Orthorhombic BaSr2V6O18 from first principles

The starting structure is that of BaV2O6 (C222), with the Ba on one of its sites replaced by Sr.

Method
VASP relaxed the atoms and the lattice in PBE+U, with PBE PAW potentials (O, V_pv, Sr_sv, Ba_sv_GW), a 520 eV cutoff, Gaussian smearing of 0.05 eV, U = 3.25 eV on V d and 3×3×3 k-points along the computed cell's own vectors. r2SCAN was run once at that geometry, with no U, from the same starting spins. The spins are collinear and spin–orbit coupling is left out, so no moment has an orbital part. An atom's moment is the part within a sphere round it, so the atoms' moments needn't add up to the cell's.

Computing times, on virtual CPUs of a shared server
Method | k-points | Work | Runs | Total CPU time
PBE+U (VASP) | 3×3×3 | 1 cell of 27 atoms, relaxed | 4 | 2.9 h
r2SCAN (VASP) | 3×3×3 | 1 cell of 27 atoms, fixed geometry | 1 | 91 min
A total includes any relaxation, mostly from another method's geometry, and further runs for band edges, spin states, other properties or references, whose cells and meshes can differ.

The PBE+U formation energy is against the pure elements, each relaxed by the same method but with no U on V. It includes the fitted corrections of Wang et al. (2021) that the Materials Project uses: −0.687 eV for each O and −1.700 eV for each V. In a test on known compounds, such values lay typically 0.05 eV per atom from measured enthalpies, and over 0.18 in one case of ten. It doesn't show whether the crystal is stable against other compounds.

Structure
The crystal is orthorhombic (C222). Its 27-atom cell in extended XYZ format, in Å:
27
Lattice="4.2633 -6.404 0 4.2633 6.404 0 0 0 7.811" pbc="T T T"
O 6.079 -1.739 4.335
O 2.447 1.739 4.335
O 6.079 1.739 3.476
O 2.447 -1.739 3.476
O 5.632 -2.162 7.184
O 2.894 2.162 7.184
O 5.632 2.162 0.627
O 2.894 -2.162 0.627
O 3.463 3.629 2.359
O 4.263 0 1.877
O 4.263 0 5.934
O 1.374 -0.144 1.505
O 7.152 0.144 1.505
O 5.063 -3.629 2.359
O 7.152 -0.144 6.306
O 5.063 3.629 5.452
O 3.463 -3.629 5.452
O 1.374 0.144 6.306
V 2.132 3.202 3.295
V 2.132 -3.202 4.516
V 2.791 1.021 5.979
V 5.735 -1.021 5.979
V 5.735 1.021 1.832
V 2.791 -1.021 1.832
Sr 4.263 -4.319 0
Sr 4.263 4.319 0
Ba 0 0 3.905

Spin moments in μB, in the same order of atoms:
PBE+U: 0.00 0.00 0.00 0.00 0.00 0.00 0.00 0.00 0.00 0.00 0.00 0.00 0.00 0.00 0.00 0.00 0.00 0.00 0.00 0.00 0.00 0.00 0.00 0.00 0.00 0.00 0.00
r2SCAN: 0.00 0.00 0.00 0.00 0.00 0.00 0.00 0.00 0.00 0.00 0.00 0.00 0.00 0.00 0.00 0.00 0.00 0.00 0.00 0.00 0.00 0.00 0.00 0.00 0.00 0.00 0.00

Results
Net spin moment of the 27-atom cell: PBE+U gives 0.00 μB, r2SCAN gives 0.00 μB
Formation energy: PBE+U gives −2.686 eV/atom
Volume: PBE+U gives 15.80 Å³ per atom

In PBE+U the state given has no atom with a moment of 0.1 μB or more, and a gap at the computed k-points. Its spins started with sizes of 3 μB on V. The crystal was first relaxed from a start with parallel spins, and two other patterns of signs were then tried at that geometry. Both ended with much the same moments as the first. An order that wasn't tried may lie lower. The relaxation kept the symmetry of the atoms and their starting spins. Any distortions of under 0.02 Å were then averaged out.